Relaxed structures: Nb5Pt

In Nb5Pt, a fraction x of the Pt atoms was replaced by Au. Every composition used one cell of 12 atoms with 2 of these sites, and the atoms and the lattice relaxed.

Nb5Pt (P-1), relaxed in r2SCAN:
{"group": "P-1", "cell": {"a": 3.38, "b": 5.376, "c": 6.414, "alpha": 107.37, "beta": 90.02, "gamma": 108.31}, "sites": [["Nb", "1a", 0, 0, 0], ["Nb", "2i", 0.3295, 0.6593, 0.6675], ["Nb", "2i", 0.3368, 0.6734, 0.1664], ["Pt", "1b", 0, 0, 0.5]]}

Nb5Pt (P-1), relaxed in PBEsol:
{"group": "P-1", "cell": {"a": 3.355, "b": 5.325, "c": 6.366, "alpha": 107.3, "beta": 90.01, "gamma": 108.36}, "sites": [["Nb", "1a", 0, 0, 0], ["Nb", "2i", 0.3292, 0.6587, 0.6677], ["Nb", "2i", 0.3367, 0.6734, 0.1663], ["Pt", "1b", 0, 0, 0.5]]}

Nb5Pt (P-1), relaxed in r2SCAN+SOC:
{"group": "P-1", "cell": {"a": 3.382, "b": 5.373, "c": 6.412, "alpha": 107.4, "beta": 90.02, "gamma": 108.33}, "sites": [["Nb", "1a", 0, 0, 0], ["Nb", "2i", 0.3296, 0.6594, 0.6672], ["Nb", "2i", 0.3369, 0.6737, 0.1666], ["Pt", "1b", 0, 0, 0.5]]}

Nb5Pt (P-1), relaxed in HSE06:
{"group": "P-1", "cell": {"a": 3.36, "b": 5.364, "c": 6.395, "alpha": 107.43, "beta": 90.01, "gamma": 108.24}, "sites": [["Nb", "1a", 0, 0, 0], ["Nb", "2i", 0.3292, 0.6588, 0.6678], ["Nb", "2i", 0.3369, 0.6734, 0.1656], ["Pt", "1b", 0, 0, 0.5]]}

Nb5Pt (P-1), relaxed in HSE03:
{"group": "P-1", "cell": {"a": 3.364, "b": 5.364, "c": 6.397, "alpha": 107.39, "beta": 90.02, "gamma": 108.27}, "sites": [["Nb", "1a", 0, 0, 0], ["Nb", "2i", 0.3292, 0.6589, 0.6678], ["Nb", "2i", 0.3368, 0.6733, 0.1658], ["Pt", "1b", 0, 0, 0.5]]}

Nb10PtAu (P-1), relaxed in PBEsol:
{"group": "P-1", "cell": {"a": 5.334, "b": 6.788, "c": 6.987, "alpha": 104.06, "beta": 109.85, "gamma": 108.59}, "sites": [["Au", "1h", 0.5, 0.5, 0.5], ["Nb", "2i", 0.0014, 0.2507, 0.0011], ["Nb", "2i", 0.0121, 0.4173, 0.6695], ["Nb", "2i", 0.0125, 0.9237, 0.6693], ["Nb", "2i", 0.4908, 0.6664, 0.1631], ["Nb", "2i", 0.4942, 0.1622, 0.1662], ["Pt", "1f", 0.5, 0, 0.5]]}

Nb10PtAu (P-1), relaxed in r2SCAN+SOC:
{"group": "P-1", "cell": {"a": 5.384, "b": 6.849, "c": 7.032, "alpha": 104.09, "beta": 109.89, "gamma": 108.58}, "sites": [["Au", "1h", 0.5, 0.5, 0.5], ["Nb", "2i", 0.0015, 0.2507, 0.0012], ["Nb", "2i", 0.0108, 0.4169, 0.669], ["Nb", "2i", 0.0111, 0.9231, 0.6689], ["Nb", "2i", 0.4908, 0.6665, 0.1634], ["Nb", "2i", 0.4942, 0.1623, 0.1665], ["Pt", "1f", 0.5, 0, 0.5]]}

Nb10PtAu (P-1), relaxed in HSE06:
{"group": "P-1", "cell": {"a": 5.379, "b": 6.809, "c": 7.02, "alpha": 104.07, "beta": 110.08, "gamma": 108.47}, "sites": [["Au", "1h", 0.5, 0.5, 0.5], ["Nb", "2i", 0.0017, 0.2508, 0.0012], ["Nb", "2i", 0.0119, 0.4172, 0.6702], ["Nb", "2i", 0.0126, 0.9239, 0.6698], ["Nb", "2i", 0.4899, 0.666, 0.1622], ["Nb", "2i", 0.4937, 0.1619, 0.1655], ["Pt", "1f", 0.5, 0, 0.5]]}

Nb10PtAu (P-1), relaxed in HSE03:
{"group": "P-1", "cell": {"a": 5.379, "b": 6.816, "c": 7.023, "alpha": 104.06, "beta": 110.04, "gamma": 108.51}, "sites": [["Au", "1h", 0.5, 0.5, 0.5], ["Nb", "2i", 0.0016, 0.2507, 0.0012], ["Nb", "2i", 0.0119, 0.4172, 0.67], ["Nb", "2i", 0.0125, 0.9239, 0.6697], ["Nb", "2i", 0.4902, 0.6662, 0.1624], ["Nb", "2i", 0.494, 0.162, 0.1657], ["Pt", "1f", 0.5, 0, 0.5]]}

Nb5Au (P-1), relaxed in r2SCAN:
{"group": "P-1", "cell": {"a": 3.465, "b": 5.397, "c": 6.389, "alpha": 72.82, "beta": 89.95, "gamma": 71.3}, "sites": [["Au", "1b", 0, 0, 0.5], ["Nb", "1a", 0, 0, 0], ["Nb", "2i", 0.3281, 0.3437, 0.6713], ["Nb", "2i", 0.3354, 0.3294, 0.1628]]}

Nb5Au (P-1), relaxed in PBEsol:
{"group": "P-1", "cell": {"a": 3.435, "b": 5.341, "c": 6.347, "alpha": 72.88, "beta": 89.95, "gamma": 71.27}, "sites": [["Au", "1b", 0, 0, 0.5], ["Nb", "1a", 0, 0, 0], ["Nb", "2i", 0.3275, 0.3446, 0.6712], ["Nb", "2i", 0.3358, 0.329, 0.1628]]}

Nb5Au (P-1), relaxed in HSE06:
{"group": "P-1", "cell": {"a": 3.452, "b": 5.393, "c": 6.353, "alpha": 72.88, "beta": 89.97, "gamma": 71.36}, "sites": [["Au", "1b", 0, 0, 0.5], ["Nb", "1a", 0, 0, 0], ["Nb", "2i", 0.3282, 0.3436, 0.672], ["Nb", "2i", 0.3353, 0.3294, 0.1622]]}

Nb5Au (P-1), relaxed in HSE03:
{"group": "P-1", "cell": {"a": 3.454, "b": 5.392, "c": 6.361, "alpha": 72.87, "beta": 89.96, "gamma": 71.35}, "sites": [["Au", "1b", 0, 0, 0.5], ["Nb", "1a", 0, 0, 0], ["Nb", "2i", 0.3281, 0.3437, 0.672], ["Nb", "2i", 0.3352, 0.3296, 0.1623]]}
